Crystal record: TiTaW2Co12 (Amm2)

The starting structure is that of TaCo3 (Pm-3m), with 1/2 of the Ta replaced by W and 1/4 of the Ta replaced by Ti in one ordered arrangement.

Structure relaxed by PBEsol in the program VASP. Also run on that structure: r2SCAN (GPAW). Relaxed separately: the machine-learned potential PET-OMat-S.

Computing times, on virtual CPUs of a shared server
Method | k-points | One run
PBEsol (VASP) | 6×5×5 | not given
r2SCAN (GPAW) | 6×5×5 | 30 min on 8 CPUs
PET-OMat-S | n/a | under 1 s on 1 CPU
One run is the wall time to compute the 16-atom cell from scratch, at fixed geometry with those k-points, plus any analysis of its bands, orbitals and charges, which differs between methods.

The density of states is a broadened average over interpolated bands, and can be 20% or more from the value at the Fermi level itself. The properties listed below are for a state with no moment on Co.

The crystal is orthorhombic, Amm2 (No. 38), with a = 5.024 Å, b = 7.101 Å, c = 10.043 Å. Its sites are Ti 2a (0, 0, 0.0009); Co 8f (0.249, 0.254, 0.1243), 2a (0, 0, 0.2503), 8f (0.248, 0.252, 0.3758), 2b (1/2, 0, 0.5018), 2a (0, 0, 0.7494), 2b (1/2, 0, 0.9983); Ta 2b (1/2, 0, 0.2502); W 2a (0, 0, 0.4983), 2b (1/2, 0, 0.7504).

At 0 K, PET-OMat-S finds no imaginary vibration in a supercell of 32 atoms.

Method | Formation energy (eV/atom) | Volume per atom (Å³) | Bulk modulus (GPa) | Density of states within 0.4 eV of E_F (states/eV per atom)
PBEsol | −0.213 | 11.20 | n/a | 0.97
PET-OMat-S | −0.168 | 11.65 | 224 | n/a
r2SCAN | n/a | n/a | n/a | 0.77

It has no band gap in PBEsol, and the states at the Fermi level are mainly Co d.